Relaxed structures: NbW

Films of NbW were cut with (010) or (110) faces. Each has the bulk's composition, and bare surfaces. Indices refer to the conventional cell of the ordered crystal (Amm2). On the cubic axes of the simpler crystal in which Nb and W aren't told apart, (010) is of the type {100} and (110) is of the type {211}. The in-plane lattice was held at the bulk's, and all atoms relaxed.

NbW (Amm2), relaxed in r2SCAN:
{"group": "Amm2", "cell": {"a": 4.561, "b": 3.216, "c": 13.741}, "sites": [["Nb", "2a", 0, 0, 0.3334], ["Nb", "2b", 0.5, 0, 0.5029], ["Nb", "2b", 0.5, 0, 0.8299], ["W", "2a", 0, 0, 0.0038], ["W", "2a", 0, 0, 0.6636], ["W", "2b", 0.5, 0, 0.1664]]}

NbW (Amm2), relaxed in PBEsol:
{"group": "Amm2", "cell": {"a": 4.53, "b": 3.196, "c": 13.645}, "sites": [["Nb", "2a", 0, 0, 0.3333], ["Nb", "2b", 0.5, 0, 0.5026], ["Nb", "2b", 0.5, 0, 0.8304], ["W", "2a", 0, 0, 0.0033], ["W", "2a", 0, 0, 0.664], ["W", "2b", 0.5, 0, 0.1664]]}

The (010) surface of NbW (Amm2), 9.6 Å film, relaxed in r2SCAN:
36
Lattice="13.7387 0 0 0 4.5605 0 0 0 20.9943" pbc="T T F"
Nb 9.706 2.28 6.404
Nb 2.135 0 6.548
Nb 13.379 2.28 6.46
W 6.481 0 6.61
W 11.555 0 6.599
W 4.838 2.28 6.668
Nb 9.191 0 7.998
Nb 2.272 2.28 8.024
W 4.537 0 8.116
W 13.7 0 8.09
Nb 6.906 2.28 8.054
W 11.49 2.28 8.194
W 6.824 0 9.639
Nb 9.209 2.28 9.626
Nb 2.253 0 9.668
W 11.48 0 9.729
W 4.582 2.28 9.67
Nb 13.719 2.28 9.725
W 4.611 0 11.265
Nb 9.123 0 11.326
Nb 6.849 2.28 11.269
W 11.451 2.28 11.324
W 13.693 0 11.355
Nb 2.339 2.28 11.368
W 4.621 2.28 12.8
W 6.831 0 12.904
W 11.406 0 12.879
Nb 0.037 2.28 12.94
Nb 2.322 0 12.996
Nb 9.141 2.28 12.97
W 11.707 2.28 14.326
W 4.686 0 14.395
Nb 9.004 0 14.446
W 13.35 0 14.384
Nb 6.51 2.28 14.534
Nb 2.837 2.28 14.591

The (010) surface of NbW (Amm2), 9.6 Å film, relaxed in PBEsol:
36
Lattice="13.6444 0 0 0 4.5301 0 0 0 20.9943" pbc="T T F"
Nb 9.608 2.265 6.447
Nb 13.307 2.265 6.494
Nb 2.143 0 6.571
W 6.449 0 6.633
W 11.464 0 6.629
W 4.796 2.265 6.687
Nb 9.12 0 8.021
Nb 2.251 2.265 8.04
W 4.496 0 8.128
W 13.616 0 8.106
Nb 6.87 2.265 8.068
W 11.408 2.265 8.211
W 6.781 0 9.642
Nb 9.14 2.265 9.634
Nb 2.239 0 9.673
W 11.4 0 9.735
W 4.55 2.265 9.667
Nb 13.628 2.265 9.724
W 4.578 0 11.26
Nb 9.061 0 11.321
Nb 6.806 2.265 11.27
W 11.372 2.265 11.327
W 13.603 0 11.352
Nb 2.318 2.265 11.36
W 4.586 2.265 12.783
W 6.794 0 12.888
W 11.318 0 12.867
Nb 0.048 2.265 12.926
Nb 2.298 0 12.973
Nb 9.073 2.265 12.954
W 11.619 2.265 14.308
W 4.641 0 14.365
Nb 8.965 0 14.423
W 13.271 0 14.361
Nb 2.785 2.265 14.547
Nb 6.485 2.265 14.5

The (110) surface of NbW (Amm2), 7.8 Å film, relaxed in r2SCAN:
36
Lattice="13.7387 0 0 0 5.5809 0 0 0 19.5308" pbc="T T F"
Nb 2.352 0.793 6.586
Nb 2.409 3.526 6.562
Nb 6.703 3.565 6.563
W 6.712 0.851 6.67
W 11.542 0.902 6.697
W 11.494 3.669 6.695
Nb 9.146 1.882 7.698
Nb 9.187 4.663 7.691
W 4.59 1.834 7.848
W 13.733 1.867 7.792
Nb 0.003 4.647 7.762
W 4.562 4.604 7.823
W 11.45 0.04 9.073
Nb 2.283 2.755 9.125
W 6.831 2.785 9.091
W 11.487 2.833 9.09
Nb 2.324 5.543 9.109
Nb 6.842 5.573 9.071
Nb 9.194 0.954 10.422
W 4.617 3.665 10.441
Nb 9.152 3.742 10.406
W 13.7 3.713 10.44
W 4.58 0.876 10.458
Nb 13.711 0.925 10.46
W 11.431 1.893 11.708
W 6.864 4.631 11.739
W 11.459 4.664 11.683
Nb 2.318 1.834 11.84
Nb 6.872 1.851 11.769
Nb 2.277 4.615 11.833
W 4.673 0.015 12.834
W 4.624 2.828 12.836
Nb 9.221 0.123 12.945
W 13.581 0.066 12.861
Nb 13.572 2.933 12.968
Nb 9.278 2.971 12.969

The (110) surface of NbW (Amm2), 7.8 Å film, relaxed in PBEsol:
36
Lattice="13.6444 0 0 0 5.5442 0 0 0 19.5308" pbc="T T F"
Nb 2.332 0.796 6.611
Nb 2.378 3.52 6.596
Nb 6.673 3.559 6.591
W 6.681 0.849 6.692
W 11.454 0.894 6.708
W 11.41 3.645 6.705
Nb 9.083 1.861 7.716
Nb 9.118 4.626 7.71
W 13.642 1.852 7.804
Nb 0.003 4.615 7.773
W 4.534 4.585 7.838
W 4.558 1.83 7.857
W 11.37 0.031 9.08
Nb 2.268 2.742 9.133
W 6.789 2.768 9.102
W 11.403 2.805 9.096
Nb 2.304 5.511 9.12
Nb 6.798 5.536 9.087
Nb 9.126 0.944 10.411
Nb 13.62 0.919 10.444
W 4.581 3.65 10.435
Nb 9.09 3.713 10.397
W 13.611 3.687 10.428
W 4.548 0.879 10.45
W 11.356 1.869 11.692
W 6.82 4.602 11.727
W 11.38 4.625 11.674
Nb 2.296 1.829 11.821
Nb 6.825 1.84 11.758
Nb 2.261 4.593 11.815
W 4.632 0.017 12.823
W 13.503 0.062 12.839
W 4.588 2.81 12.826
Nb 9.155 0.114 12.92
Nb 9.2 2.934 12.935
Nb 13.495 2.896 12.94
